Relaxed structures: Hf4ZrS4Se6

Sheets with different numbers of layers were taken from layered Hf4ZrS4Se6, stacked as in the bulk. Each sheet stands free in vacuum, and its atoms and in-plane lattice relaxed.

Hf4ZrS4Se6 (Cm), relaxed in rVV10:
{"group": "Cm", "cell": {"a": 22.779, "b": 3.75, "c": 8.978, "beta": 104.9}, "sites": [["Hf", "2a", 0.1015, 0.5, 0.8014], ["Hf", "2a", 0.2013, 0, 0.6012], ["Hf", "2a", 0.3, 0.5, 0.401], ["Hf", "2a", 0.4986, 0.5, 0.9974], ["S", "2a", 0.1805, 0, 0.8707], ["S", "2a", 0.2196, 0, 0.3309], ["S", "2a", 0.3801, 0, 0.4718], ["S", "2a", 0.4199, 0, 0.9272], ["Se", "2a", 0.0127, 0, 0.7099], ["Se", "2a", 0.0875, 0.5, 0.0887], ["Se", "2a", 0.1149, 0.5, 0.5092], ["Se", "2a", 0.2886, 0.5, 0.6936], ["Se", "2a", 0.3101, 0.5, 0.1078], ["Se", "2a", 0.486, 0.5, 0.2903], ["Zr", "2a", 0.3986, 0, 0.1988]]}

A sheet of Hf4ZrS4Se6 (Cm), 1 layer, relaxed in r2SCAN+D3(BJ):
15
Lattice="16.175 -0.0047 0 -0.4279 3.7004 0 0 0 16.3078" pbc="T T F"
Se 10.608 1.227 6.527
Se 4.264 0.493 6.583
Se 13.658 3.454 6.56
S 0.841 1.972 6.814
S 7.222 2.71 6.76
Hf 12.746 1.474 8.128
Hf 9.351 2.956 8.114
Hf 0.008 0.001 8.172
Hf 6.396 0.74 8.166
Zr 2.994 2.221 8.206
S 11.482 3.203 9.488
S 5.147 2.47 9.571
Se 8.542 0.988 9.729
Se 14.842 1.716 9.741
Se 2.131 0.246 9.795

A sheet of Hf4ZrS4Se6 (Cm), 1 layer, relaxed in rVV10:
15
Lattice="16.3204 -0.006 0 -0.432 3.7362 0 0 0 16.3078" pbc="T T F"
Se 10.704 1.238 6.499
Se 13.778 3.486 6.531
Se 4.298 0.497 6.554
S 7.285 2.735 6.743
S 0.852 1.992 6.796
Hf 12.862 1.487 8.139
Hf 9.433 2.984 8.111
Hf 0.01 0.001 8.161
Hf 6.45 0.746 8.166
Zr 3.022 2.243 8.209
S 11.585 3.233 9.507
S 5.19 2.493 9.587
Se 2.152 0.249 9.822
Se 8.617 0.996 9.76
Se 14.98 1.732 9.771

A sheet of Hf4ZrS4Se6 (Cm), 2 layers, relaxed in r2SCAN+D3(BJ):
30
Lattice="16.1606 -0.0042 0 -0.4274 3.6963 0 0 0 22.4024" pbc="T T F"
Se 4.294 0.497 6.532
Se 10.599 1.226 6.557
Se 13.625 3.448 6.557
S 0.838 1.97 6.762
S 7.238 2.71 6.766
Hf 0.014 0.002 8.129
Hf 12.74 1.473 8.146
Zr 3.001 2.22 8.138
Hf 9.349 2.954 8.147
Hf 6.395 0.739 8.158
S 5.129 2.466 9.549
S 11.485 3.201 9.519
Se 2.148 0.248 9.727
Se 8.52 0.985 9.748
Se 14.859 1.718 9.718
Se 4.364 0.505 12.683
Se 10.757 1.244 12.656
Se 0.906 1.978 12.69
S 7.306 2.718 12.88
S 13.71 3.458 12.876
Hf 0.081 0.009 14.272
Hf 6.485 0.75 14.253
Hf 12.865 1.488 14.268
Hf 3.051 2.226 14.271
Zr 9.466 2.967 14.26
S 2.22 0.257 15.638
S 11.601 3.214 15.658
Se 5.171 2.471 15.844
Se 8.615 0.996 15.859
Se 14.984 1.733 15.872

A sheet of Hf4ZrS4Se6 (Cm), 2 layers, relaxed in rVV10:
30
Lattice="16.3166 -0.0057 0 -0.4319 3.7348 0 0 0 22.4024" pbc="T T F"
Se 4.336 0.501 6.503
Se 10.704 1.238 6.537
Se 13.752 3.483 6.535
S 0.848 1.99 6.748
S 7.307 2.737 6.757
Hf 0.015 0.002 8.123
Zr 3.031 2.243 8.138
Hf 6.453 0.746 8.163
Hf 12.865 1.488 8.166
Hf 9.437 2.984 8.153
S 11.595 3.233 9.548
S 5.173 2.491 9.571
Se 2.175 0.252 9.754
Se 8.599 0.994 9.787
Se 15.007 1.735 9.756
Se 4.405 0.509 12.647
Se 10.856 1.255 12.619
Se 0.914 1.998 12.659
S 7.381 2.746 12.853
S 13.842 3.493 12.851
Hf 6.55 0.757 14.235
Hf 0.079 0.009 14.27
Hf 12.986 1.502 14.26
Hf 3.082 2.249 14.278
Zr 9.558 2.998 14.257
S 2.241 0.259 15.652
S 11.71 3.246 15.666
Se 8.699 1.006 15.88
Se 15.124 1.749 15.899
Se 5.228 2.497 15.867
